Crystal record: Mn2V2Cr3Ru (Pmmm)

Mn2V2Cr3Ru was derived from V4Cr3Ru (Pmmm) by replacing 50% of the V by Mn in an ordered pattern.

How was it computed?
Structure relaxed by PBEsol in our DFT code. Also run on that structure: all-electron LDA (FLEUR). Relaxed separately: the machine-learned potential SevenNet-l3i5.

Computing times, on virtual CPUs of a shared AMD EPYC server
Method | k-points | One run
PBEsol (our DFT code) | 12×8×4 | 90 s on 1 CPU
LDA (FLEUR) | 12×8×4 | not given
r2SCAN (our DFT code) | 12×8×4 | 2 min on 1 CPU
SevenNet-l3i5 | n/a | under 1 s on 1 CPU
PBEsol+DMFT (w2dynamics) | 12×8×4 | not given
One run is the wall time to compute the 8-atom cell from scratch, at fixed geometry with those k-points, plus any analysis of its bands, orbitals and charges, which differs between methods. DMFT's k-points and times are for primitive cells, which can have fewer atoms, and one run covers its bands and all the iterations of its loop.

The formation energy's elemental references include antiferromagnetic fcc Mn. Bulk Mn2V2Cr3Ru was computed with parallel spins. At its relaxed geometry under PBEsol, one antiparallel start ends within 15 meV per magnetic atom, so the true order is left open.

Where are the atoms?
The crystal is orthorhombic (Pmmm). Its primitive cell in JSON:
{"lattice_angstrom": [[2.8713, 0.0, 0.0], [0.0, 4.0875, 0.0], [0.0, 0.0, 8.0554]], "species": ["Mn", "Mn", "V", "V", "Cr", "Cr", "Cr", "Ru"], "fractional": [[0.0, 0.0, 0.0], [0.0, 0.0, 0.5], [0.0, 0.5, 0.242], [0.0, 0.5, 0.758], [0.5, 0.5, 0.0], [0.5, 0.0, 0.2457], [0.5, 0.0, 0.7543], [0.5, 0.5, 0.5]]}

What is known of its stability?
At 0 K, PBEsol finds no imaginary vibration at the zone centre, though SevenNet-l3i5 finds it unstable, with imaginary vibration in a supercell of 64 atoms (down to 29i cm⁻¹).

What does the calculation predict?
Property | Method and value
Formation energy (eV/atom) | SevenNet-l3i5 gives −0.083
Spin moment per atom (μB) | LDA gives 0.19
Volume per atom (Å³) | SevenNet-l3i5 gives 12.31
Bulk modulus (GPa) | SevenNet-l3i5 gives 201

OFR2 in the program VASP has no result, as it failed a test of convergence. The hybrid HSE06 in our DFT code has no result, as its electronic state failed the program's own checks. Dynamical mean-field theory (PBEsol+DMFT in w2dynamics; U = 4.5 eV and J = 0.7 eV on Cr d; U = 6 eV and J = 0.76 eV on Mn d; U = 4.7 eV and J = 0.62 eV on Ru d; U = 4.9 eV and J = 0.64 eV on V d) describes the paramagnet at 600 K. Such results depend on U and J. The paramagnet is a bad metal, in which d electrons of Mn scatter too strongly to form quasiparticles, so it has no mass enhancement. It has unscreened d moments of up to 1.8 μB.